Relaxed structures: KCuO2

The outermost plane of K on both faces of a (100) film of KCuO2 was replaced by Na, Rb or Cs. The film has 32 atoms in its cell. They relaxed, at the in-plane lattice that an earlier step gave it.

A (100) film of KCuO2, about 9 Å thick, relaxed in PBEsol:
32
Lattice="11.4419 0 0 0 5.4001 0 0 0 19.7102" pbc="T T F"
K 3.267 1.35 6.5
K 8.175 4.05 6.5
Cu 0.012 1.35 6.726
Cu 11.43 4.05 6.726
O 10.229 0.014 6.762
O 1.212 2.714 6.762
O 10.229 2.686 6.762
O 1.212 5.386 6.762
O 4.504 0.026 8.534
Cu 5.749 1.35 8.543
O 4.504 2.674 8.534
O 6.938 2.726 8.534
Cu 5.693 4.05 8.543
O 6.938 5.374 8.534
K 9.207 1.35 8.857
K 2.235 4.05 8.857
K 3.486 1.35 10.854
K 7.956 4.05 10.854
O 10.225 0.026 11.176
Cu 0.028 1.35 11.167
O 1.217 2.726 11.176
O 10.225 2.674 11.176
Cu 11.414 4.05 11.167
O 1.217 5.374 11.176
O 4.508 0.014 12.948
O 4.508 2.686 12.948
O 6.933 2.714 12.948
O 6.933 5.386 12.948
Cu 5.733 1.35 12.984
Cu 5.709 4.05 12.984
K 8.988 1.35 13.21
K 2.454 4.05 13.21

A (100) film of KCuO2, about 9 Å thick, relaxed in r2SCAN:
32
Lattice="11.4419 0 0 0 5.4001 0 0 0 19.7102" pbc="T T F"
K 3.287 1.35 6.478
K 8.155 4.05 6.478
Cu 0.01 1.35 6.728
Cu 11.431 4.05 6.728
O 10.23 0.012 6.763
O 1.212 2.712 6.763
O 10.23 2.688 6.763
O 1.212 5.388 6.763
O 4.506 0.024 8.537
Cu 5.748 1.35 8.547
O 4.506 2.676 8.537
O 6.936 2.724 8.537
Cu 5.694 4.05 8.547
O 6.936 5.376 8.537
K 9.2 1.35 8.868
K 2.242 4.05 8.868
K 3.479 1.35 10.842
K 7.963 4.05 10.842
O 10.227 0.024 11.174
Cu 0.027 1.35 11.164
O 1.215 2.724 11.174
O 10.227 2.676 11.174
Cu 11.415 4.05 11.164
O 1.215 5.376 11.174
O 4.509 0.012 12.947
O 4.509 2.688 12.947
O 6.933 2.712 12.947
O 6.933 5.388 12.947
Cu 5.731 1.35 12.983
Cu 5.71 4.05 12.983
K 9.008 1.35 13.232
K 2.434 4.05 13.232

A (100) film of KCuO2, about 9 Å thick, with Na for the outermost K, relaxed in PBEsol:
32
Lattice="11.4419 0 0 0 5.4001 0 0 0 19.7114" pbc="T T F"
Na 3.042 1.35 6.937
Cu 11.434 1.35 6.949
Cu 0.008 4.05 6.949
Na 8.4 4.05 6.937
O 1.216 0.013 6.996
O 1.216 2.687 6.996
O 10.225 2.713 6.996
O 10.225 5.387 6.996
O 4.497 0.039 8.378
Cu 5.758 1.35 8.37
O 4.497 2.661 8.378
O 6.945 2.739 8.378
Cu 5.684 4.05 8.37
O 6.945 5.361 8.378
K 9.163 1.35 8.979
K 2.279 4.05 8.979
K 3.442 1.35 10.732
K 8 4.05 10.732
O 10.218 0.039 11.333
Cu 0.037 1.35 11.341
O 1.224 2.739 11.333
O 10.218 2.661 11.333
Cu 11.404 4.05 11.341
O 1.224 5.361 11.333
O 6.937 0.013 12.715
O 4.504 2.713 12.715
O 6.937 2.687 12.715
O 4.504 5.387 12.715
Cu 5.713 1.35 12.762
Na 8.763 1.35 12.774
Na 2.679 4.05 12.774
Cu 5.729 4.05 12.762

A (100) film of KCuO2, about 9 Å thick, with Na for the outermost K, relaxed in r2SCAN:
32
Lattice="11.4419 0 0 0 5.4001 0 0 0 19.7114" pbc="T T F"
O 1.216 0.013 7.045
Na 3.035 1.35 6.954
Cu 11.434 1.35 6.999
O 1.216 2.687 7.045
O 10.226 2.713 7.045
Cu 0.008 4.05 6.999
Na 8.406 4.05 6.954
O 10.226 5.387 7.045
O 4.499 0.038 8.36
Cu 5.756 1.35 8.354
O 4.499 2.662 8.36
O 6.943 2.738 8.36
Cu 5.685 4.05 8.354
O 6.943 5.362 8.36
K 9.138 1.35 9.022
K 2.304 4.05 9.022
K 3.417 1.35 10.689
K 8.025 4.05 10.689
O 10.22 0.038 11.352
Cu 0.035 1.35 11.357
O 1.222 2.738 11.352
O 10.22 2.662 11.352
Cu 11.406 4.05 11.357
O 1.222 5.362 11.352
O 6.937 0.013 12.667
Cu 5.713 1.35 12.712
O 4.505 2.713 12.667
O 6.937 2.687 12.667
Cu 5.729 4.05 12.712
O 4.505 5.387 12.667
Na 8.756 1.35 12.758
Na 2.685 4.05 12.758

A (100) film of KCuO2, about 9 Å thick, with Rb for the outermost K, relaxed in PBEsol:
32
Lattice="11.4419 0 0 0 5.4001 0 0 0 19.7114" pbc="T T F"
Rb 3.37 1.35 6.306
Rb 8.072 4.05 6.306
O 10.23 0.018 6.708
Cu 0.015 1.35 6.677
O 1.212 2.718 6.708
O 10.23 2.682 6.708
Cu 11.427 4.05 6.677
O 1.212 5.382 6.708
O 4.505 0.023 8.577
Cu 5.747 1.35 8.59
O 4.505 2.677 8.577
O 6.937 2.723 8.577
Cu 5.694 4.05 8.59
O 6.937 5.377 8.577
K 9.208 1.35 8.829
K 2.234 4.05 8.829
K 3.487 1.35 10.883
K 7.955 4.05 10.883
O 10.226 0.023 11.134
Cu 0.027 1.35 11.122
O 1.216 2.723 11.134
O 10.226 2.677 11.134
Cu 11.415 4.05 11.122
O 1.216 5.377 11.134
O 4.509 0.018 13.003
Cu 5.736 1.35 13.034
O 4.509 2.682 13.003
O 6.933 2.718 13.003
Cu 5.706 4.05 13.034
O 6.933 5.382 13.003
Rb 9.091 1.35 13.405
Rb 2.351 4.05 13.405

A (100) film of KCuO2, about 9 Å thick, with Rb for the outermost K, relaxed in r2SCAN:
32
Lattice="11.4419 0 0 0 5.4001 0 0 0 19.7114" pbc="T T F"
Rb 3.396 1.35 6.277
Rb 8.046 4.05 6.277
O 10.23 0.016 6.699
Cu 0.014 1.35 6.669
O 1.212 2.716 6.699
O 10.23 2.684 6.699
Cu 11.428 4.05 6.669
O 1.212 5.384 6.699
O 4.507 0.022 8.585
Cu 5.746 1.35 8.601
O 4.507 2.678 8.585
O 6.935 2.722 8.585
Cu 5.696 4.05 8.601
O 6.935 5.378 8.585
K 9.203 1.35 8.831
K 2.239 4.05 8.831
K 3.482 1.35 10.88
K 7.96 4.05 10.88
O 10.228 0.022 11.126
Cu 0.025 1.35 11.111
O 1.214 2.722 11.126
O 10.228 2.678 11.126
Cu 11.417 4.05 11.111
O 1.214 5.378 11.126
O 4.509 0.016 13.013
Cu 5.734 1.35 13.042
O 4.509 2.684 13.013
O 6.933 2.716 13.013
Cu 5.707 4.05 13.042
O 6.933 5.384 13.013
Rb 9.117 1.35 13.435
Rb 2.325 4.05 13.435

A (100) film of KCuO2, about 9 Å thick, with Cs for the outermost K, relaxed in PBEsol:
32
Lattice="11.4419 0 0 0 5.4001 0 0 0 19.7114" pbc="T T F"
Cs 3.463 1.35 6.095
Cs 7.979 4.05 6.095
Cu 0.017 1.35 6.649
Cu 11.424 4.05 6.649
O 10.229 0.02 6.675
O 1.213 2.72 6.675
O 10.229 2.68 6.675
O 1.213 5.38 6.675
O 4.505 0.022 8.607
Cu 5.746 1.35 8.621
O 4.505 2.678 8.607
O 6.937 2.722 8.607
Cu 5.696 4.05 8.621
O 6.937 5.378 8.607
K 9.201 1.35 8.816
K 2.241 4.05 8.816
K 3.48 1.35 10.895
K 7.962 4.05 10.895
O 10.226 0.022 11.104
Cu 0.025 1.35 11.09
O 1.216 2.722 11.104
O 10.226 2.678 11.104
Cu 11.417 4.05 11.09
O 1.216 5.378 11.104
O 4.508 0.02 13.036
O 4.508 2.68 13.036
O 6.934 2.72 13.036
O 6.934 5.38 13.036
Cu 5.738 1.35 13.062
Cu 5.704 4.05 13.062
Cs 9.184 1.35 13.617
Cs 2.258 4.05 13.617

A (100) film of KCuO2, about 9 Å thick, with Cs for the outermost K, relaxed in r2SCAN:
32
Lattice="11.4419 0 0 0 5.4001 0 0 0 19.7114" pbc="T T F"
Cs 3.502 1.35 6.051
Cs 7.94 4.05 6.051
Cu 0.015 1.35 6.631
Cu 11.427 4.05 6.631
O 10.229 0.018 6.656
O 1.212 2.718 6.656
O 10.229 2.682 6.656
O 1.212 5.382 6.656
O 4.507 0.021 8.621
Cu 5.745 1.35 8.638
O 4.507 2.679 8.621
O 6.935 2.721 8.621
Cu 5.697 4.05 8.638
O 6.935 5.379 8.621
K 9.198 1.35 8.811
K 2.244 4.05 8.811
K 3.477 1.35 10.901
K 7.964 4.05 10.901
O 10.228 0.021 11.09
Cu 0.024 1.35 11.073
O 1.214 2.721 11.09
O 10.228 2.679 11.09
Cu 11.418 4.05 11.073
O 1.214 5.379 11.09
O 4.508 0.018 13.055
Cu 5.736 1.35 13.08
O 4.508 2.682 13.055
O 6.933 2.718 13.055
Cu 5.706 4.05 13.08
O 6.933 5.382 13.055
Cs 9.223 1.35 13.661
Cs 2.219 4.05 13.661
